Relaxed structures: RuZn7

A uniaxial stress strained RuZn7 along [001]. Positive strain is tensile. The atoms and the rest of the lattice relaxed, so that the only stress is the imposed one.

RuZn7 (Fm-3m), -2% uniaxial strain along [001], relaxed in r2SCAN (VASP):
{"group": "I4/mmm", "cell": {"a": 5.424, "c": 7.455}, "sites": [["Ru", "2a", 0, 0, 0], ["Zn", "2b", 0, 0, 0.5], ["Zn", "4c", 0, 0.5, 0], ["Zn", "8f", 0.25, 0.25, 0.25]]}

RuZn7 (Fm-3m), -2% uniaxial strain along [001], relaxed in PBEsol (VASP):
{"group": "I4/mmm", "cell": {"a": 5.399, "c": 7.423}, "sites": [["Ru", "2a", 0, 0, 0], ["Zn", "2b", 0, 0, 0.5], ["Zn", "4c", 0, 0.5, 0], ["Zn", "8f", 0.25, 0.25, 0.25]]}

RuZn7 (Fm-3m), -1% uniaxial strain along [001], relaxed in r2SCAN (VASP):
{"group": "I4/mmm", "cell": {"a": 5.4, "c": 7.531}, "sites": [["Ru", "2a", 0, 0, 0], ["Zn", "2b", 0, 0, 0.5], ["Zn", "4c", 0, 0.5, 0], ["Zn", "8f", 0.25, 0.25, 0.25]]}

RuZn7 (Fm-3m), -1% uniaxial strain along [001], relaxed in PBEsol (VASP):
{"group": "I4/mmm", "cell": {"a": 5.377, "c": 7.499}, "sites": [["Ru", "2a", 0, 0, 0], ["Zn", "2b", 0, 0, 0.5], ["Zn", "4c", 0, 0.5, 0], ["Zn", "8f", 0.25, 0.25, 0.25]]}

RuZn7 (Fm-3m), +1% uniaxial strain along [001], relaxed in r2SCAN (VASP):
{"group": "I4/mmm", "cell": {"a": 5.361, "c": 7.683}, "sites": [["Ru", "2a", 0, 0, 0], ["Zn", "2b", 0, 0, 0.5], ["Zn", "4c", 0, 0.5, 0], ["Zn", "8f", 0.25, 0.25, 0.25]]}

RuZn7 (Fm-3m), +1% uniaxial strain along [001], relaxed in PBEsol (VASP):
{"group": "I4/mmm", "cell": {"a": 5.338, "c": 7.65}, "sites": [["Ru", "2a", 0, 0, 0], ["Zn", "2b", 0, 0, 0.5], ["Zn", "4c", 0, 0.5, 0], ["Zn", "8f", 0.25, 0.25, 0.25]]}

RuZn7 (Fm-3m), +2% uniaxial strain along [001], relaxed in r2SCAN (VASP):
{"group": "I4/mmm", "cell": {"a": 5.342, "c": 7.76}, "sites": [["Ru", "2a", 0, 0, 0], ["Zn", "2b", 0, 0, 0.5], ["Zn", "4c", 0, 0.5, 0], ["Zn", "8f", 0.25, 0.25, 0.25]]}

RuZn7 (Fm-3m), +2% uniaxial strain along [001], relaxed in PBEsol (VASP):
{"group": "I4/mmm", "cell": {"a": 5.32, "c": 7.726}, "sites": [["Ru", "2a", 0, 0, 0], ["Zn", "2b", 0, 0, 0.5], ["Zn", "4c", 0, 0.5, 0], ["Zn", "8f", 0.25, 0.25, 0.25]]}

RuZn7 (Fm-3m), +2% uniaxial strain along [001], other dimensions held, relaxed in r2SCAN (VASP):
{"group": "I4/mmm", "cell": {"a": 5.379, "c": 7.76}, "sites": [["Ru", "2a", 0, 0, 0], ["Zn", "2b", 0, 0, 0.5], ["Zn", "4c", 0, 0.5, 0], ["Zn", "8f", 0.25, 0.25, 0.25]]}

RuZn7 (Fm-3m), +2% uniaxial strain along [001], other dimensions held, relaxed in PBEsol (VASP):
{"group": "I4/mmm", "cell": {"a": 5.356, "c": 7.726}, "sites": [["Ru", "2a", 0, 0, 0], ["Zn", "2b", 0, 0, 0.5], ["Zn", "4c", 0, 0.5, 0], ["Zn", "8f", 0.25, 0.25, 0.25]]}
